Crystal record: Ba2Y2Ag2S2Te3Se (Cm)

Ba2Y2Ag2S2Te3Se was derived from BaYAgSSe2 (Cmcm) by replacing 75% of the Se by Te in an ordered pattern.

The geometry is from PBEsol (our DFT code, 420 eV cutoff) under symmetry constraints. Single-point runs followed with the hybrid HSE06 (our DFT code). Values from the machine-learned potential PET-OMAD-S follow a separate relaxation.

Computing times, on virtual CPUs of a shared AMD EPYC server
Method | k-points | One run
PBEsol (our DFT code) | 7×7×3 | 3.5 min on 1 CPU
r2SCAN (our DFT code) | 7×7×3 | 82 s on 2 CPUs
TASK (VASP) | 7×7×3 | not given
HSE06 (our DFT code) | 4×4×2 | 96 s on 2 CPUs
RS-DDH (our DFT code) | 4×4×2 | 1.8 min on 2 CPUs
PET-OMAD-S | n/a | under 1 s on 1 CPU
One run is the wall time to compute the 12-atom cell from scratch, at fixed geometry with those k-points, plus any analysis of its bands, orbitals and charges, which differs between methods. One run of RS-DDH (our DFT code) leaves out the run for its permittivity.

Spin-orbit coupling is left out of the properties listed below, though the crystal holds Te. The formation energy's elemental references include the S8 molecule.

{"space_group": "Cm (No. 8)", "abc_angstrom": [14.402, 4.295, 10.546], "angles": [90, 90.1, 90], "sites": [["S", "2a", 0.0713, 0, 0.2511], ["S", "2a", 0.9303, 0, 0.7485], ["Te", "2a", 0.353, 0, 0.052], ["Te", "2a", 0.6461, 0, 0.9474], ["Se", "2a", 0.6366, 0, 0.5531], ["Te", "2a", 0.3588, 0, 0.4494], ["Y", "2a", 0.999, 0, 0.9985], ["Y", "2a", 0.0081, 0, 0.5023], ["Ag", "2a", 0.478, 0, 0.2474], ["Ag", "2a", 0.5237, 0, 0.749], ["Ba", "2a", 0.7297, 0, 0.2592], ["Ba", "2a", 0.2655, 0, 0.742]]}

Property | PBEsol | HSE06 | PET-OMAD-S
Band gap (eV) | 0.70 | 1.43 | n/a
Formation energy (eV/atom) | −1.475 | n/a | −1.456
Volume per atom (Å³) | 27.18 | n/a | 27.28
Bulk modulus (GPa) | 49 | n/a | 46

In PBEsol the gap is indirect.

At 0 K, PBEsol finds no imaginary vibration at the zone centre. Its PBEsol energy of mixing from BaYAgSSe2 and BaYAgSTe2 in the Cmcm structure is +4 meV/atom.